Relaxed structures: PtAl2

In PtAl2, every Al atom was replaced by Ti, Cu or Sn. Each began in the structure of PtAl2, and the atoms and the lattice relaxed within its symmetry.

PtTi2 (Fm-3m), relaxed in PBEsol (VASP):
{"group": "Fm-3m", "cell": {"a": 6.044}, "sites": [["Pt", "4a", 0, 0, 0], ["Ti", "8c", 0.25, 0.25, 0.25]]}

PtCu2 (Fm-3m), relaxed in PBEsol (VASP):
{"group": "Fm-3m", "cell": {"a": 5.712}, "sites": [["Cu", "8c", 0.25, 0.25, 0.25], ["Pt", "4a", 0, 0, 0]]}

PtCu2 (Fm-3m), held on the lattice of PtAl2, relaxed in PBEsol (VASP):
{"group": "Fm-3m", "cell": {"a": 5.896}, "sites": [["Cu", "8c", 0.25, 0.25, 0.25], ["Pt", "4a", 0, 0, 0]]}
